Relaxed structures: ScBiAl2O6

Biaxial strain was applied to ScBiAl2O6 in the (0001) plane. Positive strain is tensile. The atoms and the rest of the lattice relaxed, so that the only stress is the imposed one.

ScBiAl2O6 (R3), +1% biaxial strain in the (0001) plane, relaxed in PBE (VASP):
{"group": "R3", "cell": {"a": 5.325, "c": 13.291}, "sites": [["Al", "3a", 0, 0, 0.2778], ["Al", "3a", 0, 0, 0.7803], ["Bi", "3a", 0, 0, 0.0115], ["O", "9b", 0.0076, 0.609, 0.5388], ["O", "9b", 0.0149, 0.4435, 0.0421], ["Sc", "3a", 0, 0, 0.4945]]}

ScBiAl2O6 (R3), +1% biaxial strain in the (0001) plane, relaxed in r2SCAN (VASP):
{"group": "R3", "cell": {"a": 5.278, "c": 13.094}, "sites": [["Al", "3a", 0, 0, 0.2783], ["Al", "3a", 0, 0, 0.7801], ["Bi", "3a", 0, 0, 0.0122], ["O", "9b", 0.0083, 0.6057, 0.5387], ["O", "9b", 0.0141, 0.4447, 0.0413], ["Sc", "3a", 0, 0, 0.4963]]}

ScBiAl2O6 (R3), +2% biaxial strain in the (0001) plane, relaxed in PBE (VASP):
{"group": "R3", "cell": {"a": 5.378, "c": 13.218}, "sites": [["Al", "3a", 0, 0, 0.2203], ["Al", "3a", 0, 0, 0.7225], ["Bi", "3a", 0, 0, 0.9885], ["O", "9b", 0.0653, 0.7242, 0.7944], ["O", "9b", 0.1087, 0.349, 0.291], ["Sc", "3a", 0, 0, 0.5054]]}

ScBiAl2O6 (R3), +2% biaxial strain in the (0001) plane, relaxed in r2SCAN (VASP):
{"group": "R3", "cell": {"a": 5.33, "c": 13.021}, "sites": [["Al", "3a", 0, 0, 0.2781], ["Al", "3a", 0, 0, 0.7796], ["Bi", "3a", 0, 0, 0.0122], ["O", "9b", 0.0086, 0.6059, 0.5388], ["O", "9b", 0.0148, 0.4431, 0.0415], ["Sc", "3a", 0, 0, 0.4965]]}

ScBiAl2O6 (R3), +3% biaxial strain in the (0001) plane, relaxed in PBE (VASP):
{"group": "R3", "cell": {"a": 5.431, "c": 13.149}, "sites": [["Al", "3a", 0, 0, 0.2772], ["Al", "3a", 0, 0, 0.7792], ["Bi", "3a", 0, 0, 0.0114], ["O", "9b", 0.0081, 0.6092, 0.539], ["O", "9b", 0.0164, 0.4408, 0.0425], ["Sc", "3a", 0, 0, 0.4946]]}

ScBiAl2O6 (R3), +3% biaxial strain in the (0001) plane, relaxed in r2SCAN (VASP):
{"group": "R3", "cell": {"a": 5.382, "c": 12.953}, "sites": [["Al", "3a", 0, 0, 0.2778], ["Al", "3a", 0, 0, 0.7791], ["Bi", "3a", 0, 0, 0.0121], ["O", "9b", 0.0089, 0.6061, 0.5389], ["O", "9b", 0.0155, 0.4418, 0.0416], ["Sc", "3a", 0, 0, 0.4965]]}

ScBiAl2O6 (R3), +3% biaxial strain in the (0001) plane, other dimensions held, relaxed in PBE (VASP):
{"group": "R3", "cell": {"a": 5.431, "c": 13.371}, "sites": [["Al", "3a", 0, 0, 0.2772], ["Al", "3a", 0, 0, 0.779], ["Bi", "3a", 0, 0, 0.0083], ["O", "9b", 0.0085, 0.6101, 0.54], ["O", "9b", 0.0163, 0.4416, 0.0434], ["Sc", "3a", 0, 0, 0.4924]]}

ScBiAl2O6 (R3), +3% biaxial strain in the (0001) plane, other dimensions held, relaxed in r2SCAN (VASP):
{"group": "R3", "cell": {"a": 5.382, "c": 13.172}, "sites": [["Al", "3a", 0, 0, 0.2778], ["Al", "3a", 0, 0, 0.779], ["Bi", "3a", 0, 0, 0.0092], ["O", "9b", 0.0094, 0.607, 0.5398], ["O", "9b", 0.0156, 0.4428, 0.0424], ["Sc", "3a", 0, 0, 0.4942]]}
